Cubic Na2WTlF6 from first principles

Na2WTlF6 was modelled from Rb2MoTlF6 (Fm-3m) by replacing Mo by W, then replacing Rb by Na.

How was it computed?
Structure relaxed by PBEsol in the program GPAW. Relaxed separately: the machine-learned potential PET-MAD-S 1.6.

Computing times, on virtual CPUs of a shared server
Method | k-points | One run
PBEsol (GPAW) | 6×6×6 | 5.1 min on 2 CPUs
PET-MAD-S 1.6 | n/a | under 1 s on 1 CPU
One run is the wall time to compute the 10-atom cell from scratch, at fixed geometry with those k-points, plus any analysis of its bands, orbitals and charges, which differs between methods.

A machine-learned potential finds that this structure, once disturbed, distorts and gains at least 229 meV per atom. The density of states is a broadened average over interpolated bands, and can be 20% or more from the value at the Fermi level itself.

Where are the atoms?
data_Na2WTlF6
_symmetry_space_group_name_H-M 'Fm-3m'
_symmetry_Int_Tables_number 225
_cell_length_a 9.281
_cell_length_b 9.281
_cell_length_c 9.281
_cell_angle_alpha 90
_cell_angle_beta 90
_cell_angle_gamma 90
loop_
_atom_site_label
_atom_site_fract_x
_atom_site_fract_y
_atom_site_fract_z
F1 0 0 0.2124
Na1 0.25 0.25 0.25
W1 0 0 0
Tl1 0 0 0.5

What does the calculation predict?
Property | Method and value
Formation energy (eV/atom) | PBEsol gives −1.882, PET-MAD-S 1.6 gives −2.071
Volume per atom (Å³) | PBEsol gives 19.98, PET-MAD-S 1.6 gives 19.61
Density of states at E_F (states/eV per atom) | PBEsol gives 1.46

It has no band gap in PBEsol, and the states at the Fermi level are mainly W d.

What is known of its stability?
At 0 K, PET-MAD-S 1.6 finds it unstable, with imaginary vibration at the zone centre (down to 149i cm⁻¹).